Relaxed structures: In2GaSb3

Films of In2GaSb3 with (100) faces were cut to different thicknesses. Each has the bulk's composition, and bare surfaces. Indices refer to the conventional cell of the ordered crystal (Imm2). On the cubic axes of the simpler crystal in which Ga and In aren't told apart, (100) is of the type {110}. The in-plane lattice was held at the bulk's, and all atoms relaxed.

The (100) surface of In2GaSb3 (Imm2), 4.5 Å film, relaxed in r2SCAN (VASP):
12
Lattice="13.6044 0 0 0 6.4196 0 0 0 15.2567" pbc="T T F"
Sb 2.141 4.501 6.201
Sb 11.463 4.501 6.201
Sb 6.802 4.709 6.18
Ga 0 3.437 7.333
In 4.528 3.462 7.303
In 9.076 3.462 7.303
Ga 6.802 0.227 7.923
In 2.274 0.252 7.953
In 11.33 0.252 7.953
Sb 4.661 1.292 9.056
Sb 8.944 1.292 9.056
Sb 0 1.5 9.077

The (100) surface of In2GaSb3 (Imm2), 4.5 Å film, relaxed in PBEsol (GPAW):
12
Lattice="13.5039 0 0 0 6.3687 0 0 0 15.2567" pbc="T T F"
Sb 2.135 4.466 6.196
Sb 11.369 4.466 6.196
Sb 6.752 4.66 6.184
Ga 0 3.415 7.336
In 4.494 3.438 7.319
In 9.01 3.438 7.319
Ga 6.752 0.23 7.921
In 2.258 0.254 7.938
In 11.246 0.254 7.938
Sb 4.617 1.281 9.061
Sb 8.887 1.281 9.061
Sb 0 1.476 9.073

The (100) surface of In2GaSb3 (Imm2), 6.8 Å film, relaxed in r2SCAN (VASP):
18
Lattice="13.6044 0 0 0 6.4196 0 0 0 17.5134" pbc="T T F"
Sb 2.135 4.783 6.191
Sb 11.469 4.783 6.191
Sb 6.802 5 6.297
In 4.516 3.45 6.912
In 9.088 3.45 6.912
Ga 0 3.453 6.974
Sb 4.618 1.291 8.757
Sb 8.986 1.291 8.757
Sb 0 1.485 8.757
In 2.242 6.1 8.757
Ga 6.802 6.113 8.757
In 11.363 6.1 8.757
Ga 0 3.453 10.539
In 4.516 3.45 10.602
In 9.088 3.45 10.602
Sb 6.802 5 11.217
Sb 2.135 4.783 11.323
Sb 11.469 4.783 11.323

The (100) surface of In2GaSb3 (Imm2), 6.8 Å film, relaxed in PBEsol (GPAW):
18
Lattice="13.5039 0 0 0 6.3687 0 0 0 17.5134" pbc="T T F"
Sb 2.123 4.755 6.201
Sb 11.381 4.755 6.201
Sb 6.752 4.967 6.303
In 4.483 3.435 6.941
In 9.021 3.435 6.941
Ga 0 3.425 6.997
Sb 4.58 1.278 8.757
Sb 8.924 1.278 8.757
Sb 0 1.446 8.757
In 2.231 6.028 8.757
Ga 6.752 6.047 8.757
In 11.273 6.028 8.757
Ga 0 3.425 10.517
In 4.483 3.435 10.572
In 9.021 3.435 10.572
Sb 6.752 4.967 11.211
Sb 2.123 4.755 11.313
Sb 11.381 4.755 11.313

The (100) surface of In2GaSb3 (Imm2), 9.0 Å film, relaxed in r2SCAN (VASP):
24
Lattice="13.6044 0 0 0 6.4196 0 0 0 19.7701" pbc="T T F"
Sb 2.123 4.763 6.151
Sb 11.481 4.763 6.151
Sb 6.802 5.007 6.245
In 4.517 3.535 7.019
In 9.088 3.535 7.019
Ga 0 3.511 7.094
In 2.24 6.233 8.598
In 11.365 6.233 8.598
Ga 6.802 6.252 8.606
Sb 4.621 1.372 8.811
Sb 8.983 1.372 8.811
Sb 0 1.571 8.884
Sb 6.802 4.781 10.886
Sb 2.181 4.582 10.959
Sb 11.424 4.582 10.959
Ga 0 3.042 11.164
In 4.563 3.023 11.172
In 9.042 3.023 11.172
Ga 6.802 0.301 12.677
In 2.285 0.325 12.751
In 11.319 0.325 12.751
Sb 0 1.797 13.525
Sb 4.679 1.554 13.619
Sb 8.925 1.554 13.619

The (100) surface of In2GaSb3 (Imm2), 9.0 Å film, relaxed in PBEsol (GPAW):
24
Lattice="13.5039 0 0 0 6.3687 0 0 0 19.7701" pbc="T T F"
Sb 2.117 4.736 6.168
Sb 11.387 4.736 6.168
Sb 6.752 4.955 6.25
Ga 0 3.499 7.123
In 4.482 3.516 7.063
In 9.022 3.516 7.063
In 2.222 6.178 8.604
Ga 6.752 6.187 8.603
In 11.282 6.178 8.604
Sb 4.584 1.357 8.828
Sb 8.92 1.357 8.828
Sb 0 1.55 8.897
Sb 2.168 4.541 10.942
Sb 11.336 4.541 10.942
Sb 6.752 4.735 10.873
Ga 0 3.002 11.167
In 4.53 2.994 11.166
In 8.974 2.994 11.166
Ga 6.752 0.314 12.647
In 2.27 0.331 12.707
In 11.234 0.331 12.707
Sb 0 1.771 13.52
Sb 4.635 1.552 13.602
Sb 8.869 1.552 13.602
